Hf3Ti4N7 (Immm)

The starting structure is that of TiN (Fm-3m), with 3/7 of the Ti replaced by Hf in one ordered arrangement.

Method
PBE: plane-wave DFT (VASP), gave the structure
PET-OMat-S: machine-learned potential, relaxed for itself

Computing times, on virtual CPUs of a shared server
Method | k-points | One run
PBE (VASP) | 10×10×10 | 2.9 min on 12 CPUs
r2SCAN (VASP) | 10×10×10 | 4.1 min on 16 CPUs
PET-OMat-S | n/a | under 1 s on 1 CPU
One run is the wall time to compute the 14-atom cell from scratch, at fixed geometry with those k-points, plus any analysis of its bands, orbitals and charges, which differs between methods.

The density of states is a broadened average over interpolated bands, and can be 20% or more from the value at the Fermi level itself. The k-mesh alone can make changes of about 3% in the density of states, so its trend here is hardly resolved.

Structure
data_Hf3Ti4N7
_symmetry_space_group_name_H-M 'Immm'
_symmetry_Int_Tables_number 71
_cell_length_a 3.108
_cell_length_b 4.386
_cell_length_c 21.757
_cell_angle_alpha 90
_cell_angle_beta 90
_cell_angle_gamma 90
loop_
_atom_site_label
_atom_site_fract_x
_atom_site_fract_y
_atom_site_fract_z
N1 0 0.5 0
N2 0.5 0 0.0719
N3 0 0.5 0.14
N4 0.5 0 0.2134
Ti1 0 0 0.4267
Ti2 0 0 0.1397
Hf1 0 0 0
Hf2 0 0 0.2891

Stability
At 0 K, PET-OMat-S finds no imaginary vibration in a supercell of 56 atoms.

Properties
Formation energy (eV/atom): PBE gives −1.729, PET-OMat-S gives −1.783
Volume per atom (Å³): PBE gives 10.59, PET-OMat-S gives 10.61
Bulk modulus (GPa): PET-OMat-S gives 253
Density of states within 0.4 eV of E_F (states/eV per atom): PBE gives 0.39

It has no band gap in PBE, and the states at the Fermi level are mainly Ti d.